Computed properties of AsVSe2Te2 (P2/m)

AsVSe2Te2 was built from SbVSe2Te2 (P2/m; itself made from TiTe2 by substitution) by replacing Sb by As.

How was it computed?
VASP relaxed the cell in PBE+D3(BJ), with PBE PAW potentials (V_sv, As, Se, Te), a 500 eV cutoff, Gaussian smearing of 0.1 eV.

Computing times, on virtual CPUs of a shared server
Method | k-points | One run
PBE+D3(BJ) (VASP) | 5×5×5 | 3.8 min on 8 CPUs
One run is the wall time to compute the 12-atom cell from scratch, at fixed geometry with those k-points, plus any analysis of its bands, orbitals and charges, which differs between methods.

The density of states is a broadened average over interpolated bands, and can be 20% or more from the value at the Fermi level itself. Bulk AsVSe2Te2 was computed with one antiparallel order, which can lower its symmetry. At its relaxed geometry under PBE+D3(BJ), the parallel order ends about 25 meV per magnetic atom higher, and no other order was tried.

Where are the atoms?
The crystal is monoclinic (P2/m). Its 12-atom cell in POSCAR format:
AsVSe2Te2
1.0
1.5064 -3.2114 5.8616
1.7621 -3.0785 -5.8616
4.3798 6.2701 -0.067
V Se As Te
2 4 2 4
Direct
0 0 0.5
0.5 0.5 0.5
0.2277 0.4656 0.1933
0.2723 0.0344 0.8067
0.7277 0.9656 0.1933
0.7723 0.5344 0.8067
0 0 0
0.5 0.5 0
0.3125 0.026 0.3385
0.6875 0.974 0.6615
0.8125 0.526 0.3385
0.1875 0.474 0.6615

What does the calculation predict?
Method | Formation energy (eV/atom) | Volume per atom (Å³) | Density of states within 0.4 eV of E_F (states/eV per atom)
PBE+D3(BJ) | −0.235 | 23.46 | 0.46

It has no band gap in PBE+D3(BJ).